Relaxed structures: CoP

Films of CoP with (100) faces were cut to different thicknesses. Each has the bulk's composition, and bare surfaces. The in-plane lattice was held at the bulk's, and all atoms relaxed.

The (100) surface of CoP (Pnma), 5.0 Å film, relaxed in PBEsol (Quantum ESPRESSO):
8
Lattice="3.2353 0 0 0 5.4652 0 0 0 17.4022" pbc="T T F"
P 2.426 3.15 6.569
Co 0.809 4.321 7.419
Co 2.426 1.164 7.5
P 0.809 2.296 8.374
P 2.426 5.028 9.029
Co 0.809 3.896 9.902
Co 2.426 1.588 9.983
P 0.809 0.418 10.833

The (100) surface of CoP (Pnma), 7.5 Å film, relaxed in PBEsol (Quantum ESPRESSO):
12
Lattice="3.2353 0 0 0 5.4652 0 0 0 19.9029" pbc="T T F"
P 2.426 3.155 6.576
Co 2.426 1.163 7.498
Co 0.809 4.334 7.475
P 0.809 2.286 8.34
P 2.426 5.025 8.973
Co 0.809 3.82 9.931
Co 2.426 1.646 9.971
P 0.809 0.44 10.93
P 2.426 3.18 11.563
Co 2.426 1.131 12.428
Co 0.809 4.302 12.405
P 0.809 2.311 13.327

The (100) surface of CoP (Pnma), 10.0 Å film, relaxed in PBEsol (Quantum ESPRESSO):
16
Lattice="3.2353 0 0 0 5.4652 0 0 0 22.4036" pbc="T T F"
P 2.426 3.15 6.573
Co 2.426 1.172 7.512
Co 0.809 4.336 7.493
P 0.809 2.294 8.336
P 2.426 5.018 8.947
Co 2.426 1.64 9.983
Co 0.809 3.805 9.971
P 0.809 0.445 10.895
P 2.426 3.177 11.509
Co 2.426 1.073 12.432
Co 0.809 4.373 12.421
P 0.809 2.285 13.456
P 2.426 5.027 14.067
Co 2.426 1.604 14.911
Co 0.809 3.904 14.892
P 0.809 0.418 15.83
